Computed properties of ScHfAs (P4/nmm)

ScHfAs was derived from ScHfSb (P4/nmm) by replacing Sb by As.

Method
r2SCAN: meta-GGA DFT (VASP), gave the structure
HSE06: hybrid DFT (VASP), at the r2SCAN geometry
PBEsol: plane-wave DFT (VASP), relaxed for itself
PET-OMAD-S: machine-learned potential, relaxed for itself

Computing times, on virtual CPUs of a shared Intel Xeon server
Method | k-points | One run
r2SCAN (VASP) | 8×8×5 | 3.1 min on 1 CPU
PBEsol (VASP) | 8×8×5 | 70 s on 1 CPU
HSE06 (VASP) | 8×8×4 | 5.8 min on 16 CPUs
HSEsol (VASP) | 8×8×4 | 5.8 min on 16 CPUs
PET-OMAD-S | n/a | under 1 s on 1 CPU
One run is the wall time to compute the 6-atom cell from scratch, at fixed geometry with those k-points, plus any analysis of its bands, orbitals and charges, which differs between methods. HSE06 (VASP) takes its exact exchange from every second k-point along each axis. HSEsol (VASP) takes its exact exchange from every second k-point along each axis.

HSE06 tends to make a metal's bands too wide and its moments too large, so a GGA is often nearer to measurement. The density of states is a broadened average over interpolated bands, and can be 20% or more from the value at the Fermi level itself.

Structure
The crystal is tetragonal (P4/nmm). Its primitive cell in POSCAR format:
ScHfAs
1.0
3.9952 0 0
0 3.9952 0
0 0 7.4677
Sc As Hf
2 2 2
Direct
0.5 0 0.3548
0 0.5 0.6452
0.5 0 0.7259
0 0.5 0.2741
0 0 0
0.5 0.5 0

Properties
Property | Method and value
Formation energy (eV/atom) | r2SCAN gives −0.980, PBEsol gives −0.920, PET-OMAD-S gives −0.939
Volume per atom (Å³) | r2SCAN gives 19.87, PBEsol gives 19.33, PET-OMAD-S gives 19.41
Bulk modulus (GPa) | r2SCAN gives 109, PBEsol gives 110, PET-OMAD-S gives 100
Density of states at E_F (states/eV per atom) | r2SCAN gives 0.74, HSE06 gives 0.56, PBEsol gives 0.82
Shear modulus (GPa) | r2SCAN gives 57, PBEsol gives 54, PET-OMAD-S gives 46
Debye temperature from elasticity (K) | r2SCAN gives 322, PBEsol gives 311, PET-OMAD-S gives 288
Highest phonon at Γ (cm⁻¹) | PBEsol gives 243, PET-OMAD-S gives 234

It has no band gap in r2SCAN, and the states at the Fermi level are mainly Sc d and Hf d. It has none in HSE06 or HSEsol either. mBEEF in the program VASP has no result, as its relaxation didn't settle in 14 steps.

Stability
At 0 K, PBEsol finds no imaginary vibration at the zone centre.